Relaxed structures: TiCo2Al2

In TiCo2Al2, a fraction x of the Ti atoms was replaced by Ta. Every composition used one cell of 10 atoms with 2 of these sites, and the atoms and the lattice relaxed.

TiCo2Al2 (I4/mmm), spin-polarized, relaxed in HSE06:
{"group": "I4/mmm", "cell": {"a": 2.932, "c": 16.224}, "sites": [["Al", "4e", 0, 0, 0.3803], ["Co", "4e", 0, 0, 0.2087], ["Ti", "2a", 0, 0, 0]]}

TaTiCo4Al4 (Cmmm), spin-polarized, relaxed in PBEsol:
{"group": "Cmmm", "cell": {"a": 3.936, "b": 16.889, "c": 3.936}, "sites": [["Al", "4i", 0, 0.3794, 0], ["Al", "4j", 0, 0.1205, 0.5], ["Co", "4i", 0, 0.2088, 0], ["Co", "4j", 0, 0.2904, 0.5], ["Ta", "2a", 0, 0, 0], ["Ti", "2c", 0, 0.5, 0.5]]}

TaTiCo4Al4 (Cmmm), spin-polarized, relaxed in HISS:
{"group": "Cmmm", "cell": {"a": 4.127, "b": 16.417, "c": 4.127}, "sites": [["Al", "4i", 0, 0.38, 0], ["Al", "4j", 0, 0.1197, 0.5], ["Co", "4i", 0, 0.2072, 0], ["Co", "4j", 0, 0.2907, 0.5], ["Ta", "2a", 0, 0, 0], ["Ti", "2c", 0, 0.5, 0.5]]}

TaTiCo4Al4 (Cmmm), spin-polarized, relaxed in HSE06:
{"group": "Cmmm", "cell": {"a": 4.122, "b": 16.369, "c": 4.124}, "sites": [["Al", "4i", 0, 0.3795, 0], ["Al", "4j", 0, 0.1201, 0.5], ["Co", "4i", 0, 0.208, 0], ["Co", "4j", 0, 0.2899, 0.5], ["Ta", "2a", 0, 0, 0], ["Ti", "2c", 0, 0.5, 0.5]]}

TaCo2Al2 (Fmmm), spin-polarized, relaxed in r2SCAN:
{"group": "Fmmm", "cell": {"a": 4.038, "b": 4.039, "c": 16.58}, "sites": [["Al", "8i", 0, 0, 0.3775], ["Co", "8i", 0, 0, 0.2111], ["Ta", "4a", 0, 0, 0]]}

TaCo2Al2 (started in Fmmm), spin-polarized, relaxed in PBEsol:
{"group": "I4/mmm", "cell": {"a": 2.811, "c": 16.756}, "sites": [["Al", "4e", 0, 0, 0.3777], ["Co", "4e", 0, 0, 0.2094], ["Ta", "2a", 0, 0, 0]]}

TaCo2Al2 (Fmmm), spin-polarized, relaxed in HSE06:
{"group": "Fmmm", "cell": {"a": 4.12, "b": 4.121, "c": 16.437}, "sites": [["Al", "8i", 0, 0, 0.3778], ["Co", "8i", 0, 0, 0.2094], ["Ta", "4a", 0, 0, 0]]}
